Relaxed structures: In2Se

Biaxial strain was applied to In2Se in the (11-20) plane. Positive strain is tensile. The atoms and the rest of the lattice relaxed, so that the only stress is the imposed one.

In2Se (P-3m1), relaxed in r2SCAN (our DFT code):
{"group": "P-3m1", "cell": {"a": 4.135, "c": 5.55}, "sites": [["In", "2d", "1/3", "2/3", 0.3108], ["Se", "1a", 0, 0, 0]]}

In2Se (P-3m1), relaxed in optB86b-vdW (VASP):
{"group": "P-3m1", "cell": {"a": 4.144, "c": 5.579}, "sites": [["In", "2d", "1/3", "2/3", 0.3097], ["Se", "1a", 0, 0, 0]]}

In2Se (P-3m1), relaxed in TM (VASP):
{"group": "P-3m1", "cell": {"a": 3.963, "c": 5.662}, "sites": [["In", "2d", "1/3", "2/3", 0.3154], ["Se", "1a", 0, 0, 0]]}

In2Se (P-3m1), relaxed in HSEsol (our DFT code):
{"group": "P-3m1", "cell": {"a": 4.076, "c": 5.53}, "sites": [["In", "2d", "1/3", "2/3", 0.3089], ["Se", "1a", 0, 0, 0]]}

In2Se (P-3m1), relaxed in HSE06 (our DFT code):
{"group": "P-3m1", "cell": {"a": 4.165, "c": 5.604}, "sites": [["In", "2d", "1/3", "2/3", 0.3054], ["Se", "1a", 0, 0, 0]]}

In2Se (P-3m1), relaxed in LDA (SIESTA):
{"group": "P-3m1", "cell": {"a": 4.06, "c": 5.437}, "sites": [["In", "2d", "1/3", "2/3", 0.3181], ["Se", "1a", 0, 0, 0]]}

In2Se (P-3m1), -0.5% biaxial strain in the (11-20) plane, relaxed in r2SCAN (our DFT code):
{"group": "C2/m", "cell": {"a": 7.124, "b": 4.149, "c": 5.525, "beta": 90.0}, "sites": [["In", "4i", 0.1671, 0.5, 0.6883], ["Se", "2a", 0, 0, 0]]}

In2Se (P-3m1), -0.5% biaxial strain in the (11-20) plane, relaxed in PBEsol (our DFT code):
{"group": "C2/m", "cell": {"a": 6.97, "b": 4.058, "c": 5.524, "beta": 90.0}, "sites": [["In", "4i", 0.1669, 0.5, 0.687], ["Se", "2a", 0, 0, 0]]}

In2Se (P-3m1), -0.5% biaxial strain in the (11-20) plane, relaxed in optB86b-vdW (VASP):
{"group": "C2/m", "cell": {"a": 7.14, "b": 4.16, "c": 5.552, "beta": 90.0}, "sites": [["In", "4i", 0.1669, 0.5, 0.6896], ["Se", "2a", 0, 0, 0]]}

In2Se (P-3m1), -0.5% biaxial strain in the (11-20) plane, relaxed in TM (VASP):
{"group": "C2/m", "cell": {"a": 6.827, "b": 3.979, "c": 5.642, "beta": 90.0}, "sites": [["In", "4i", 0.1674, 0.5, 0.6846], ["Se", "2a", 0, 0, 0]]}

In2Se (P-3m1), -0.5% biaxial strain in the (11-20) plane, relaxed in HSEsol (our DFT code):
{"group": "C2/m", "cell": {"a": 7.027, "b": 4.09, "c": 5.504, "beta": 90.0}, "sites": [["In", "4i", 0.167, 0.5, 0.6904], ["Se", "2a", 0, 0, 0]]}

In2Se (P-3m1), -0.5% biaxial strain in the (11-20) plane, relaxed in HSE06 (our DFT code):
{"group": "C2/m", "cell": {"a": 7.172, "b": 4.179, "c": 5.579, "beta": 90.0}, "sites": [["In", "4i", 0.1671, 0.5, 0.6939], ["Se", "2a", 0, 0, 0]]}

In2Se (P-3m1), -0.5% biaxial strain in the (11-20) plane, relaxed in LDA (SIESTA):
{"group": "C2/m", "cell": {"a": 6.997, "b": 4.075, "c": 5.41, "beta": 90.0}, "sites": [["In", "4i", 0.167, 0.5, 0.6812], ["Se", "2a", 0, 0, 0]]}

In2Se (P-3m1), -1% biaxial strain in the (11-20) plane, relaxed in r2SCAN (our DFT code):
{"group": "C2/m", "cell": {"a": 7.088, "b": 4.165, "c": 5.497, "beta": 90.0}, "sites": [["In", "4i", 0.1675, 0.5, 0.6875], ["Se", "2a", 0, 0, 0]]}

In2Se (P-3m1), -1% biaxial strain in the (11-20) plane, relaxed in PBEsol (our DFT code):
{"group": "C2/m", "cell": {"a": 6.934, "b": 4.073, "c": 5.497, "beta": 90.0}, "sites": [["In", "4i", 0.1671, 0.5, 0.6862], ["Se", "2a", 0, 0, 0]]}

In2Se (P-3m1), -1% biaxial strain in the (11-20) plane, relaxed in optB86b-vdW (VASP):
{"group": "C2/m", "cell": {"a": 7.105, "b": 4.177, "c": 5.524, "beta": 90.0}, "sites": [["In", "4i", 0.1672, 0.5, 0.6889], ["Se", "2a", 0, 0, 0]]}

In2Se (P-3m1), -1% biaxial strain in the (11-20) plane, relaxed in TM (VASP):
{"group": "C2/m", "cell": {"a": 6.793, "b": 3.997, "c": 5.614, "beta": 90.0}, "sites": [["In", "4i", 0.168, 0.5, 0.6838], ["Se", "2a", 0, 0, 0]]}

In2Se (P-3m1), -1% biaxial strain in the (11-20) plane, relaxed in HSEsol (our DFT code):
{"group": "C2/m", "cell": {"a": 6.991, "b": 4.103, "c": 5.477, "beta": 90.0}, "sites": [["In", "4i", 0.1673, 0.5, 0.6896], ["Se", "2a", 0, 0, 0]]}

In2Se (P-3m1), -1% biaxial strain in the (11-20) plane, relaxed in HSE06 (our DFT code):
{"group": "C2/m", "cell": {"a": 7.136, "b": 4.192, "c": 5.551, "beta": 90.0}, "sites": [["In", "4i", 0.1674, 0.5, 0.6931], ["Se", "2a", 0, 0, 0]]}

In2Se (P-3m1), -1% biaxial strain in the (11-20) plane, relaxed in LDA (SIESTA):
{"group": "C2/m", "cell": {"a": 6.962, "b": 4.091, "c": 5.383, "beta": 90.0}, "sites": [["In", "4i", 0.1674, 0.5, 0.6805], ["Se", "2a", 0, 0, 0]]}

In2Se (P-3m1), -1.5% biaxial strain in the (11-20) plane, relaxed in r2SCAN (our DFT code):
{"group": "C2/m", "cell": {"a": 7.053, "b": 4.181, "c": 5.469, "beta": 90.0}, "sites": [["In", "4i", 0.1679, 0.5, 0.6867], ["Se", "2a", 0, 0, 0]]}

In2Se (P-3m1), -1.5% biaxial strain in the (11-20) plane, relaxed in PBEsol (our DFT code):
{"group": "C2/m", "cell": {"a": 6.899, "b": 4.088, "c": 5.469, "beta": 90.0}, "sites": [["In", "4i", 0.1673, 0.5, 0.6855], ["Se", "2a", 0, 0, 0]]}

In2Se (P-3m1), -1.5% biaxial strain in the (11-20) plane, relaxed in optB86b-vdW (VASP):
{"group": "C2/m", "cell": {"a": 7.069, "b": 4.195, "c": 5.496, "beta": 90.0}, "sites": [["In", "4i", 0.1674, 0.5, 0.6882], ["Se", "2a", 0, 0, 0]]}

In2Se (P-3m1), -1.5% biaxial strain in the (11-20) plane, relaxed in TM (VASP):
{"group": "C2/m", "cell": {"a": 6.759, "b": 4.013, "c": 5.585, "beta": 90.0}, "sites": [["In", "4i", 0.1679, 0.5, 0.6835], ["Se", "2a", 0, 0, 0]]}

In2Se (P-3m1), -1.5% biaxial strain in the (11-20) plane, relaxed in HSEsol (our DFT code):
{"group": "C2/m", "cell": {"a": 6.956, "b": 4.116, "c": 5.449, "beta": 90.0}, "sites": [["In", "4i", 0.1676, 0.5, 0.6888], ["Se", "2a", 0, 0, 0]]}

In2Se (P-3m1), -1.5% biaxial strain in the (11-20) plane, relaxed in HSE06 (our DFT code):
{"group": "C2/m", "cell": {"a": 7.1, "b": 4.208, "c": 5.523, "beta": 90.0}, "sites": [["In", "4i", 0.1677, 0.5, 0.6925], ["Se", "2a", 0, 0, 0]]}

In2Se (P-3m1), -1.5% biaxial strain in the (11-20) plane, relaxed in LDA (SIESTA):
{"group": "C2/m", "cell": {"a": 6.926, "b": 4.109, "c": 5.355, "beta": 90.0}, "sites": [["In", "4i", 0.1677, 0.5, 0.68], ["Se", "2a", 0, 0, 0]]}

In2Se (P-3m1), -1.5% biaxial strain in the (11-20) plane, other dimensions held, relaxed in r2SCAN (our DFT code):
{"group": "C2/m", "cell": {"a": 7.053, "b": 4.134, "c": 5.469, "beta": 90.0}, "sites": [["In", "4i", 0.1674, 0.5, 0.6857], ["Se", "2a", 0, 0, 0]]}

In2Se (P-3m1), -1.5% biaxial strain in the (11-20) plane, other dimensions held, relaxed in PBEsol (our DFT code):
{"group": "C2/m", "cell": {"a": 6.899, "b": 4.044, "c": 5.469, "beta": 90.0}, "sites": [["In", "4i", 0.167, 0.5, 0.685], ["Se", "2a", 0, 0, 0]]}

In2Se (P-3m1), -1.5% biaxial strain in the (11-20) plane, other dimensions held, relaxed in optB86b-vdW (VASP):
{"group": "C2/m", "cell": {"a": 7.069, "b": 4.143, "c": 5.496, "beta": 90.0}, "sites": [["In", "4i", 0.1671, 0.5, 0.6872], ["Se", "2a", 0, 0, 0]]}

In2Se (P-3m1), -1.5% biaxial strain in the (11-20) plane, other dimensions held, relaxed in TM (VASP):
{"group": "C2/m", "cell": {"a": 6.759, "b": 3.961, "c": 5.585, "beta": 90.0}, "sites": [["In", "4i", 0.1679, 0.5, 0.6822], ["Se", "2a", 0, 0, 0]]}

In2Se (P-3m1), -1.5% biaxial strain in the (11-20) plane, other dimensions held, relaxed in HSEsol (our DFT code):
{"group": "C2/m", "cell": {"a": 6.956, "b": 4.077, "c": 5.449, "beta": 90.0}, "sites": [["In", "4i", 0.1672, 0.5, 0.6882], ["Se", "2a", 0, 0, 0]]}

In2Se (P-3m1), -1.5% biaxial strain in the (11-20) plane, other dimensions held, relaxed in HSE06 (our DFT code):
{"group": "C2/m", "cell": {"a": 7.1, "b": 4.161, "c": 5.523, "beta": 90.0}, "sites": [["In", "4i", 0.1673, 0.5, 0.6917], ["Se", "2a", 0, 0, 0]]}

In2Se (P-3m1), -1.5% biaxial strain in the (11-20) plane, other dimensions held, relaxed in LDA (SIESTA):
{"group": "C2/m", "cell": {"a": 6.926, "b": 4.06, "c": 5.355, "beta": 90.0}, "sites": [["In", "4i", 0.1672, 0.5, 0.6795], ["Se", "2a", 0, 0, 0]]}
